Relaxed structures: Ti3SnSe8

Biaxial strain was applied to a sheet of Ti3SnSe8 in its plane. Positive strain is tensile. Only the atoms relaxed in the strained cells.

A sheet of Ti3SnSe8, -2% biaxial strain in its plane, relaxed in PBEsol (Quantum ESPRESSO):
12
Lattice="3.5135 6.0855 0 -7.027 0 0 0 0 16.0981" pbc="T T F"
Se -5.363 1.068 6.454
Se -1.664 1.068 6.454
Se 0 3.95 6.454
Se -3.513 4.057 6.528
Sn -3.513 0 8.049
Ti 0 0 8.049
Ti -1.757 3.043 8.049
Ti 1.757 3.043 8.049
Se 0 2.029 9.57
Se -3.513 2.136 9.644
Se -1.85 5.018 9.644
Se 1.85 5.018 9.644

A sheet of Ti3SnSe8, -1% biaxial strain in its plane, relaxed in PBEsol (Quantum ESPRESSO):
12
Lattice="3.5493 6.1476 0 -7.0987 0 0 0 0 16.0981" pbc="T T F"
Se -5.419 1.079 6.47
Se -1.68 1.079 6.47
Se 0 3.989 6.47
Se -3.549 4.098 6.54
Sn -3.549 0 8.049
Ti 0 0 8.049
Ti -1.775 3.074 8.049
Ti 1.775 3.074 8.049
Se 0 2.049 9.558
Se -3.549 2.159 9.628
Se -1.869 5.068 9.628
Se 1.869 5.068 9.628

A sheet of Ti3SnSe8, +1% biaxial strain in its plane, relaxed in PBEsol (Quantum ESPRESSO):
12
Lattice="3.621 6.2718 0 -7.2421 0 0 0 0 16.0981" pbc="T T F"
Se -5.531 1.103 6.507
Se -1.711 1.103 6.507
Se 0 4.066 6.507
Se -3.621 4.181 6.56
Sn -3.621 0 8.049
Ti 0 0 8.049
Ti -1.811 3.136 8.049
Ti 1.811 3.136 8.049
Se 0 2.091 9.538
Se -3.621 2.206 9.592
Se -1.91 5.169 9.592
Se 1.91 5.169 9.592

A sheet of Ti3SnSe8, +2% biaxial strain in its plane, relaxed in PBEsol (Quantum ESPRESSO):
12
Lattice="3.6569 6.3339 0 -7.3138 0 0 0 0 16.0981" pbc="T T F"
Se -5.587 1.114 6.523
Se -1.727 1.114 6.523
Se 0 4.105 6.523
Se -3.657 4.223 6.574
Sn -3.657 0 8.049
Ti 0 0 8.049
Ti -1.828 3.167 8.049
Ti 1.828 3.167 8.049
Se 0 2.111 9.525
Se -3.657 2.229 9.575
Se -1.93 5.22 9.575
Se 1.93 5.22 9.575
